Relaxed structures: Hf3Zr2Se10

In Hf3Zr2Se10, one Se atom in 30 (site 1 of 5) was replaced by P, Sb or Te. All runs used one cell of 45 atoms, in which the atoms and the lattice relaxed.

Hf3Zr2Se10 (P-3m1), relaxed in r2SCAN+D3(BJ):
{"group": "P-3m1", "cell": {"a": 3.764, "c": 30.967}, "sites": [["Hf", "1a", 0, 0, 0], ["Hf", "2c", 0, 0, 0.3999], ["Se", "2d", "1/3", "2/3", 0.149], ["Se", "2d", "1/3", "2/3", 0.3498], ["Se", "2d", "1/3", "2/3", 0.55], ["Se", "2d", "1/3", "2/3", 0.7492], ["Se", "2d", "1/3", "2/3", 0.9499], ["Zr", "2c", 0, 0, 0.1999]]}

P substituting for Se (site 1 of 5) in Hf3Zr2Se10 (P-3m1), 1 in 30, relaxed in r2SCAN+D3(BJ):
{"group": "P31m", "cell": {"a": 6.516, "c": 30.625}, "sites": [["Hf", "3c", 0, 0.3242, 0.9982], ["Hf", "3c", 0, 0.3333, 0.6012], ["Hf", "3c", 0, 0.3333, 0.3992], ["P", "1a", 0, 0, 0.9521], ["Se", "1a", 0, 0, 0.1462], ["Se", "1a", 0, 0, 0.3485], ["Se", "1a", 0, 0, 0.5505], ["Se", "1a", 0, 0, 0.7512], ["Se", "2b", "1/3", "2/3", 0.1462], ["Se", "2b", "1/3", "2/3", 0.3485], ["Se", "2b", "1/3", "2/3", 0.5505], ["Se", "2b", "1/3", "2/3", 0.7512], ["Se", "2b", "1/3", "2/3", 0.9487], ["Se", "3c", 0, 0.6628, 0.0497], ["Se", "3c", 0, 0.6666, 0.2491], ["Se", "3c", 0, 0.6667, 0.6519], ["Se", "3c", 0, 0.6667, 0.4499], ["Se", "3c", 0, 0.6679, 0.8542], ["Zr", "3c", 0, 0.3332, 0.1976], ["Zr", "3c", 0, 0.3335, 0.8028]]}

P substituting for Se (site 1 of 5) in Hf3Zr2Se10 (P-3m1), 1 in 30, relaxed in PBE+D3(BJ):
{"group": "P31m", "cell": {"a": 6.443, "c": 30.025}, "sites": [["Hf", "3c", 0, 0.324, 0.998], ["Hf", "3c", 0, 0.3333, 0.6013], ["Hf", "3c", 0, 0.3333, 0.3992], ["P", "1a", 0, 0, 0.9496], ["Se", "1a", 0, 0, 0.1444], ["Se", "1a", 0, 0, 0.3463], ["Se", "1a", 0, 0, 0.5485], ["Se", "1a", 0, 0, 0.7492], ["Se", "2b", "1/3", "2/3", 0.1444], ["Se", "2b", "1/3", "2/3", 0.3463], ["Se", "2b", "1/3", "2/3", 0.5485], ["Se", "2b", "1/3", "2/3", 0.7492], ["Se", "2b", "1/3", "2/3", 0.9464], ["Se", "3c", 0, 0.662, 0.0516], ["Se", "3c", 0, 0.6666, 0.2513], ["Se", "3c", 0, 0.6667, 0.6541], ["Se", "3c", 0, 0.6667, 0.452], ["Se", "3c", 0, 0.6687, 0.8561], ["Zr", "3c", 0, 0.3332, 0.1978], ["Zr", "3c", 0, 0.3337, 0.8027]]}

Sb substituting for Se (site 1 of 5) in Hf3Zr2Se10 (P-3m1), 1 in 30, relaxed in r2SCAN+D3(BJ):
{"group": "P31m", "cell": {"a": 6.523, "c": 30.856}, "sites": [["Hf", "3c", 0, "1/3", 0.6004], ["Hf", "3c", 0, 0.3333, 0.3998], ["Hf", "3c", 0, 0.3374, 0.0011], ["Sb", "1a", 0, 0, 0.9411], ["Se", "1a", 0, 0, 0.1486], ["Se", "1a", 0, 0, 0.3496], ["Se", "1a", 0, 0, 0.5501], ["Se", "1a", 0, 0, 0.7492], ["Se", "2b", "1/3", "2/3", 0.1485], ["Se", "2b", "1/3", "2/3", 0.3496], ["Se", "2b", "1/3", "2/3", 0.5501], ["Se", "2b", "1/3", "2/3", 0.7494], ["Se", "2b", "1/3", "2/3", 0.9502], ["Se", "3c", 0, 0.6666, 0.6506], ["Se", "3c", 0, 0.6666, 0.2507], ["Se", "3c", 0, 0.6667, 0.4501], ["Se", "3c", 0, 0.6687, 0.8516], ["Se", "3c", 0, 0.6698, 0.0511], ["Zr", "3c", 0, 0.3333, 0.1996], ["Zr", "3c", 0, 0.3334, 0.8003]]}

Sb substituting for Se (site 1 of 5) in Hf3Zr2Se10 (P-3m1), 1 in 30, relaxed in PBE+D3(BJ):
{"group": "P31m", "cell": {"a": 6.445, "c": 30.244}, "sites": [["Hf", "3c", 0, "1/3", 0.6005], ["Hf", "3c", 0, 0.3333, 0.3998], ["Hf", "3c", 0, 0.3381, 0.001], ["Sb", "1a", 0, 0, 0.9385], ["Se", "1a", 0, 0, 0.1466], ["Se", "1a", 0, 0, 0.3473], ["Se", "1a", 0, 0, 0.5481], ["Se", "1a", 0, 0, 0.7472], ["Se", "2b", "1/3", "2/3", 0.1466], ["Se", "2b", "1/3", "2/3", 0.3473], ["Se", "2b", "1/3", "2/3", 0.5481], ["Se", "2b", "1/3", "2/3", 0.7473], ["Se", "2b", "1/3", "2/3", 0.9476], ["Se", "3c", 0, 0.6666, 0.653], ["Se", "3c", 0, 0.6667, 0.4522], ["Se", "3c", 0, 0.6667, 0.2527], ["Se", "3c", 0, 0.6692, 0.0531], ["Se", "3c", 0, 0.6701, 0.8538], ["Zr", "3c", 0, 0.3334, 0.1997], ["Zr", "3c", 0, 0.3336, 0.8002]]}

Te substituting for Se (site 1 of 5) in Hf3Zr2Se10 (P-3m1), 1 in 30, relaxed in r2SCAN+D3(BJ):
{"group": "P31m", "cell": {"a": 6.533, "c": 31.123}, "sites": [["Hf", "3c", 0, 0.3333, 0.5991], ["Hf", "3c", 0, "1/3", 0.4], ["Hf", "3c", 0, 0.3384, 0.0031], ["Se", "1a", 0, 0, 0.1508], ["Se", "1a", 0, 0, 0.3503], ["Se", "1a", 0, 0, 0.5493], ["Se", "1a", 0, 0, 0.7473], ["Se", "2b", "1/3", "2/3", 0.1507], ["Se", "2b", "1/3", "2/3", 0.3503], ["Se", "2b", "1/3", "2/3", 0.5493], ["Se", "2b", "1/3", "2/3", 0.7473], ["Se", "2b", "1/3", "2/3", 0.9529], ["Se", "3c", 0, 0.6658, 0.8484], ["Se", "3c", 0, 0.6667, 0.2518], ["Se", "3c", 0, 0.6667, 0.4498], ["Se", "3c", 0, "2/3", 0.6488], ["Se", "3c", 0, 0.6704, 0.0524], ["Te", "1a", 0, 0, 0.9441], ["Zr", "3c", 0, 0.3332, 0.7978], ["Zr", "3c", 0, 0.3333, 0.2013]]}

Te substituting for Se (site 1 of 5) in Hf3Zr2Se10 (P-3m1), 1 in 30, relaxed in PBE+D3(BJ):
{"group": "P31m", "cell": {"a": 6.461, "c": 30.475}, "sites": [["Hf", "3c", 0, 0.3333, 0.5994], ["Hf", "3c", 0, 0.3333, 0.3999], ["Hf", "3c", 0, 0.3383, 0.0028], ["Se", "1a", 0, 0, 0.1486], ["Se", "1a", 0, 0, 0.348], ["Se", "1a", 0, 0, 0.5475], ["Se", "1a", 0, 0, 0.7457], ["Se", "2b", "1/3", "2/3", 0.1485], ["Se", "2b", "1/3", "2/3", 0.348], ["Se", "2b", "1/3", "2/3", 0.5475], ["Se", "2b", "1/3", "2/3", 0.7457], ["Se", "2b", "1/3", "2/3", 0.9502], ["Se", "3c", 0, 0.6657, 0.8508], ["Se", "3c", 0, 0.6667, 0.6513], ["Se", "3c", 0, 0.6667, 0.4518], ["Se", "3c", 0, "2/3", 0.2536], ["Se", "3c", 0, 0.67, 0.0542], ["Te", "1a", 0, 0, 0.9418], ["Zr", "3c", 0, 0.3331, 0.7982], ["Zr", "3c", 0, 0.3334, 0.2011]]}
